Relaxed structures: Hf4CuZn

One point defect at a time was put into Hf4CuZn: Cu vacancy; Hf-on-Cu antisite; Zn-on-Hf antisite. The perfect cell has 24 atoms. Its lattice was held, and the atoms relaxed.

Hf4CuZn (P4/mcc), relaxed in r2SCAN+D3(BJ):
{"group": "P4/mcc", "cell": {"a": 6.763, "c": 4.855}, "sites": [["Cu", "2a", 0, 0, 0.25], ["Hf", "8m", 0.1502, 0.3432, 0], ["Zn", "2c", 0.5, 0.5, 0.25]]}

A neutral Cu vacancy in Hf4CuZn (P4/mcc), 24-atom cell, relaxed in r2SCAN:
{"group": "I422", "cell": {"a": 9.615, "c": 9.761}, "sites": [["Cu", "2a", 0, 0, 0], ["Cu", "4e", 0, 0, 0.2546], ["Hf", "16k", 0.0951, 0.2458, 0.6281], ["Hf", "16k", 0.0986, 0.2479, 0.1238], ["Zn", "4c", 0, 0.5, 0], ["Zn", "4d", 0, 0.5, 0.25]]}

A neutral Cu vacancy in Hf4CuZn (P4/mcc), 24-atom cell, relaxed in PBEsol:
{"group": "I422", "cell": {"a": 9.525, "c": 9.694}, "sites": [["Cu", "2a", 0, 0, 0], ["Cu", "4e", 0, 0, 0.2543], ["Hf", "16k", 0.0947, 0.2452, 0.6273], ["Hf", "16k", 0.0981, 0.2473, 0.1242], ["Zn", "4c", 0, 0.5, 0], ["Zn", "4d", 0, 0.5, 0.25]]}

A neutral Cu vacancy in Hf4CuZn (P4/mcc), 24-atom cell, relaxed in r2SCAN+D3(BJ):
{"group": "I422", "cell": {"a": 9.564, "c": 9.711}, "sites": [["Cu", "2a", 0, 0, 0], ["Cu", "4e", 0, 0, 0.2548], ["Hf", "16k", 0.0949, 0.2456, 0.6278], ["Hf", "16k", 0.0984, 0.2479, 0.1239], ["Zn", "4c", 0, 0.5, 0], ["Zn", "4d", 0, 0.5, 0.25]]}

A neutral Hf-on-Cu antisite in Hf4CuZn (P4/mcc), 24-atom cell, relaxed in r2SCAN:
{"group": "I422", "cell": {"a": 9.615, "c": 9.761}, "sites": [["Cu", "2a", 0, 0, 0], ["Cu", "4e", 0, 0, 0.2439], ["Hf", "2b", 0, 0, 0.5], ["Hf", "16k", 0.0949, 0.2456, 0.1243], ["Hf", "16k", 0.1004, 0.2554, 0.6261], ["Zn", "4c", 0, 0.5, 0], ["Zn", "4d", 0, 0.5, 0.25]]}

A neutral Hf-on-Cu antisite in Hf4CuZn (P4/mcc), 24-atom cell, relaxed in PBEsol:
{"group": "I422", "cell": {"a": 9.525, "c": 9.694}, "sites": [["Cu", "2a", 0, 0, 0], ["Cu", "4e", 0, 0, 0.2438], ["Hf", "2b", 0, 0, 0.5], ["Hf", "16k", 0.0944, 0.2455, 0.1242], ["Hf", "16k", 0.0999, 0.2549, 0.6264], ["Zn", "4c", 0, 0.5, 0], ["Zn", "4d", 0, 0.5, 0.25]]}

A neutral Hf-on-Cu antisite in Hf4CuZn (P4/mcc), 24-atom cell, relaxed in r2SCAN+D3(BJ):
{"group": "I422", "cell": {"a": 9.564, "c": 9.711}, "sites": [["Cu", "2a", 0, 0, 0], ["Cu", "4e", 0, 0, 0.2436], ["Hf", "2b", 0, 0, 0.5], ["Hf", "16k", 0.0949, 0.2459, 0.1242], ["Hf", "16k", 0.1, 0.2551, 0.6263], ["Zn", "4c", 0, 0.5, 0], ["Zn", "4d", 0, 0.5, 0.25]]}

A neutral Zn-on-Hf antisite in Hf4CuZn (P4/mcc), 24-atom cell, relaxed in r2SCAN:
24
Lattice="6.7987 0 4.8804 0 6.7987 4.8804 0 -6.7987 4.8804" pbc="T T T"
Cu 0.008 0.044 1.19
Hf 2.296 1.021 2.448
Cu 0.006 -0.031 3.655
Zn 0.994 -4.43 4.88
Hf 2.335 -1.013 4.88
Hf 4.461 1.025 4.88
Hf 1.032 2.347 4.88
Zn 3.371 -3.414 6.086
Cu 0.006 -0.031 6.106
Zn 3.422 3.39 6.111
Hf 4.441 -1 7.319
Hf 2.296 1.021 7.313
Hf 1.042 4.49 7.268
Hf 1.042 -2.309 7.373
Hf 5.785 2.298 7.367
Zn 3.422 -3.408 8.531
Cu 0.008 0.044 8.571
Zn 3.371 3.384 8.555
Hf 5.783 -2.364 9.761
Hf 2.347 -1.029 9.761
Hf 4.491 0.995 9.761
Hf 5.797 4.471 9.761
Hf 4.441 -1 12.203
Hf 5.785 2.298 12.155

A neutral Zn-on-Hf antisite in Hf4CuZn (P4/mcc), 24-atom cell, relaxed in PBEsol:
24
Lattice="6.7355 0 4.8472 0 6.7355 4.8472 0 -6.7355 4.8472" pbc="T T T"
Cu 0.011 0.051 1.187
Hf 2.277 1.008 2.438
Cu 0.005 -0.026 3.635
Zn 1.004 -4.416 4.847
Hf 2.317 -1.009 4.847
Hf 4.426 1.012 4.847
Hf 1.021 2.326 4.847
Zn 3.33 -3.387 6.048
Cu 0.005 -0.026 6.06
Zn 3.388 3.363 6.067
Hf 1.022 4.458 7.218
Hf 1.022 -2.278 7.323
Hf 4.412 -0.995 7.271
Hf 2.277 1.008 7.256
Hf 5.729 2.281 7.314
Zn 3.388 -3.373 8.475
Cu 0.011 0.051 8.507
Zn 3.33 3.348 8.493
Hf 5.745 -2.353 9.694
Hf 2.316 -1.02 9.694
Hf 4.448 0.991 9.694
Hf 5.729 4.438 9.694
Hf 4.412 -0.995 12.117
Hf 5.729 2.281 12.075

A neutral Zn-on-Hf antisite in Hf4CuZn (P4/mcc), 24-atom cell, relaxed in r2SCAN+D3(BJ):
24
Lattice="6.7626 0 4.8554 0 6.7626 4.8554 0 -6.7626 4.8554" pbc="T T T"
Cu 0.01 0.048 1.184
Hf 2.286 1.016 2.436
Cu 0.006 -0.03 3.637
Zn 0.996 -4.406 4.855
Hf 2.323 -1.012 4.855
Hf 4.439 1.02 4.855
Hf 1.027 2.335 4.855
Zn 3.35 -3.398 6.055
Cu 0.006 -0.03 6.074
Zn 3.403 3.373 6.079
Hf 1.036 4.465 7.232
Hf 1.036 -2.297 7.334
Hf 4.42 -0.998 7.281
Hf 2.286 1.016 7.275
Hf 5.753 2.289 7.327
Zn 3.403 -3.39 8.487
Cu 0.01 0.048 8.527
Zn 3.35 3.364 8.511
Hf 5.753 -2.354 9.711
Hf 2.334 -1.025 9.711
Hf 4.466 0.992 9.711
Hf 5.762 4.449 9.711
Hf 4.42 -0.998 12.141
Hf 5.753 2.289 12.095
